Crystal record: Hf3TaS3Se5 (Pm)

The starting structure is that of HfSe2 (P-3m1), with 3/8 of the Se replaced by S and 1/4 of the Hf replaced by Ta in one ordered arrangement.

Method
GPAW relaxed the cell in PBE+D3(BJ), with GPAW's PBE PAW data sets, plane waves to 450 eV, Gaussian smearing of 0.1 eV, D3(BJ) dispersion.

Computing times, on virtual CPUs of a shared server
Method | k-points | One run
PBE+D3(BJ) (GPAW) | 5×9×3 | 2.5 min on 6 CPUs
MS2 (GPAW) | 5×9×3 | 3.7 min on 8 CPUs
One run is the wall time to compute the 12-atom cell from scratch, at fixed geometry with those k-points, plus any analysis of its bands, orbitals and charges, which differs between methods.

The density of states is a broadened average over interpolated bands, and can be 20% or more from the value at the Fermi level itself. The orbitals' densities at the program's own Fermi level add up to more than the PBE+D3(BJ) density of states. Two such values in three are over 10% too low, and some by half. The formation energy's elemental references include the S8 molecule.

Structure
data_Hf3TaS3Se5
_symmetry_space_group_name_H-M 'Pm'
_symmetry_Int_Tables_number 6
_cell_length_a 5.986
_cell_length_b 3.595
_cell_length_c 12.468
_cell_angle_alpha 90
_cell_angle_beta 90.08
_cell_angle_gamma 90
loop_
_atom_site_label
_atom_site_fract_x
_atom_site_fract_y
_atom_site_fract_z
S1 0.2439 0.5 0.9158
S2 0.7518 0 0.8304
S3 0.752 0 0.34
Se1 0.2711 0 0.663
Se2 0.7316 0.5 0.578
Se3 0.2715 0.5 0.4203
Se4 0.2661 0 0.1686
Se5 0.7242 0.5 0.0836
Hf1 0.0001 0 0.9973
Hf2 0.9959 0.5 0.7508
Hf3 0.9904 0.5 0.2535
Ta1 0.0015 0 0.4986

Properties
Formation energy (eV/atom): PBE+D3(BJ) gives −1.318
Volume per atom (Å³): PBE+D3(BJ) gives 22.36
Density of states within 0.4 eV of E_F (states/eV per atom): PBE+D3(BJ) gives 0.25

It has no band gap in PBE+D3(BJ), and the states at the Fermi level are mainly Ta d and Hf d.